Relaxed structures: CdZnSSe

In strained CdZnSSe, one Se atom in 9 was replaced by Cl or Sb. All runs used one cell of 36 atoms, in which the atoms and the lattice normal to the strained plane relaxed.

Cl substituting for Se in CdZnSSe (P3m1), under -1.5% of biaxial strain in the (0001) plane (on the ordered crystal's own axes), 1 in 9, relaxed in LDA (VASP):
{"group": "R3m", "cell": {"a": 11.684, "c": 20.393}, "sites": [["Cd", "9b", 0.1927, 0.0964, 0.0126], ["Cd", "9b", 0.2182, 0.4365, 0.3355], ["Cd", "9b", 0.2206, 0.4412, 0.0109], ["Cl", "3a", 0, 0, 0.9213], ["S", "9b", 0.2197, 0.4394, 0.458], ["S", "9b", 0.22, 0.11, 0.1348], ["S", "9b", 0.2215, 0.443, 0.1331], ["Se", "3a", 0, 0, 0.2888], ["Se", "3a", 0, 0, 0.6171], ["Se", "18c", 0.0138, 0.3448, 0.6179], ["Zn", "3a", 0, 0, 0.171], ["Zn", "3a", 0, 0, 0.4991], ["Zn", "3a", 0, 0, 0.8084], ["Zn", "18c", 0.0002, 0.3314, 0.8324]]}

Sb substituting for Se in CdZnSSe (P3m1), under -1.5% of biaxial strain in the (0001) plane (on the ordered crystal's own axes), 1 in 9, relaxed in LDA (VASP):
{"group": "R3m", "cell": {"a": 11.684, "c": 20.491}, "sites": [["Cd", "9b", 0.221, 0.4421, 0.0076], ["Cd", "9b", 0.2216, 0.4432, 0.6811], ["Cd", "9b", 0.2216, 0.4433, 0.3386], ["S", "9b", 0.2211, 0.4421, 0.4594], ["S", "9b", 0.2213, 0.4427, 0.8012], ["S", "9b", 0.2219, 0.4438, 0.1293], ["Sb", "3a", 0, 0, 0.9464], ["Se", "3a", 0, 0, 0.2845], ["Se", "3a", 0, 0, 0.6139], ["Se", "18c", 0.0037, 0.3351, 0.6156], ["Zn", "3a", 0, 0, 0.1665], ["Zn", "3a", 0, 0, 0.4959], ["Zn", "3a", 0, 0, 0.8238], ["Zn", "18c", 0.0002, 0.3359, 0.1643]]}
